Relaxed structures: GaAlAs2

A uniaxial stress strained GaAlAs2 along [100]. Positive strain is tensile. Indices refer to the conventional cell of the ordered crystal (P-4m2). On the cubic axes of the simpler crystal in which Al and Ga aren't told apart, [100] is of the type <110>. The atoms and the rest of the lattice relaxed, so that the only stress is the imposed one.

GaAlAs2 (P-4m2), -3% uniaxial strain along [100], relaxed in LDA:
{"group": "Pmm2", "cell": {"a": 3.855, "b": 3.977, "c": 5.689}, "sites": [["Al", "1d", 0.5, 0.5, 0.5023], ["As", "1b", 0, 0.5, 0.2471], ["As", "1c", 0.5, 0, 0.7483], ["Ga", "1a", 0, 0, 0.0023]]}

GaAlAs2 (P-4m2), -1.5% uniaxial strain along [100], relaxed in LDA:
{"group": "Pmm2", "cell": {"a": 3.914, "b": 3.975, "c": 5.651}, "sites": [["Al", "1d", 0.5, 0.5, 0.5012], ["As", "1b", 0, 0.5, 0.2485], ["As", "1c", 0.5, 0, 0.7493], ["Ga", "1a", 0, 0, 0.0011]]}

GaAlAs2 (P-4m2), +1.5% uniaxial strain along [100], relaxed in LDA:
{"group": "Pmm2", "cell": {"a": 3.973, "b": 4.034, "c": 5.571}, "sites": [["Al", "1d", 0.5, 0.5, 0.5012], ["As", "1b", 0, 0.5, 0.2489], ["As", "1c", 0.5, 0, 0.7489], ["Ga", "1a", 0, 0, 0.0011]]}

GaAlAs2 (P-4m2), +3% uniaxial strain along [100], relaxed in LDA:
{"group": "Pmm2", "cell": {"a": 3.973, "b": 4.093, "c": 5.53}, "sites": [["Al", "1d", 0.5, 0.5, 0.5023], ["As", "1b", 0, 0.5, 0.248], ["As", "1c", 0.5, 0, 0.7476], ["Ga", "1a", 0, 0, 0.0021]]}

GaAlAs2 (P-4m2), +3% uniaxial strain along [100], other dimensions held, relaxed in LDA:
{"group": "Pmm2", "cell": {"a": 3.974, "b": 4.093, "c": 5.612}, "sites": [["Al", "1d", 0.5, 0.5, 0.5021], ["As", "1b", 0, 0.5, 0.248], ["As", "1c", 0.5, 0, 0.7479], ["Ga", "1a", 0, 0, 0.0019]]}
